Triclinic Sc6HfZr from first principles

This crystal was built from Sc3Zr (P21/m) by making a 2 + 2 superlattice of Zr and Hf (010) planes ({11-20} on the underlying hexagonal axes).

How was it computed?
r2SCAN: meta-GGA DFT (VASP), gave the structure
PBEsol: plane-wave DFT (VASP), relaxed for itself
PET-OMAD-S: machine-learned potential, relaxed for itself

Computing times, on virtual CPUs of a shared Intel Xeon server
Method | k-points | One run
r2SCAN (VASP) | 5×4×4 | 3.9 min on 16 CPUs
PBEsol (VASP) | 5×4×4 | 4.3 min on 8 CPUs
PET-OMAD-S | n/a | under 1 s on 1 CPU
One run is the wall time to compute the 16-atom cell from scratch, at fixed geometry with those k-points, plus any analysis of its bands, orbitals and charges, which differs between methods.

The density of states is a broadened average over interpolated bands, and can be 20% or more from the value at the Fermi level itself. The k-mesh alone can make changes of about 3% in the density of states, so its trend here is hardly resolved. A review of the runs doubts the density of states, as the average over energy may be far from the value at the Fermi level itself, and can even change the other way.

Where are the atoms?
data_Sc6HfZr
_symmetry_space_group_name_H-M 'P-1'
_symmetry_Int_Tables_number 2
_cell_length_a 6.565
_cell_length_b 7.683
_cell_length_c 7.739
_cell_angle_alpha 96.08
_cell_angle_beta 90
_cell_angle_gamma 90
loop_
_atom_site_label
_atom_site_fract_x
_atom_site_fract_y
_atom_site_fract_z
Sc1 0.6249 0.0791 0.1623
Sc2 0.125 0.082 0.1636
Sc3 0.6243 0.1705 0.5875
Sc4 0.1258 0.1706 0.5873
Sc5 0.3759 0.4173 0.3238
Sc6 0.1259 0.5816 0.6735
Hf1 0.6234 0.6601 0.0823
Zr1 0.1265 0.6614 0.0822

What is known of its stability?
At 0 K, PET-OMAD-S finds no imaginary vibration in a supercell of 32 atoms.

What does the calculation predict?
Formation energy (eV/atom): r2SCAN gives 0.003, PBEsol gives 0.002, PET-OMAD-S gives −0.002
Volume per atom (Å³): r2SCAN gives 24.26, PBEsol gives 23.08, PET-OMAD-S gives 23.05
Bulk modulus (GPa): PET-OMAD-S gives 57
Density of states within 0.4 eV of E_F (states/eV per atom): r2SCAN gives 1.43, PBEsol gives 1.49

It has no band gap in r2SCAN, and the states at the Fermi level are mainly Sc d.